Relaxed structures: NiAuIn

In NiAuIn, every Au atom was replaced by Co or Ag. Each began in the structure of NiAuIn, and the atoms and the lattice relaxed within its symmetry.

NiCoIn (P63/mmc), held on the lattice of NiAuIn, spin-polarized, relaxed in PBE (Quantum ESPRESSO):
{"group": "P6_3/mmc", "cell": {"a": 4.607, "c": 5.643}, "sites": [["Co", "2c", "1/3", "2/3", 0.25], ["In", "2d", "1/3", "2/3", 0.75], ["Ni", "2a", 0, 0, 0]]}
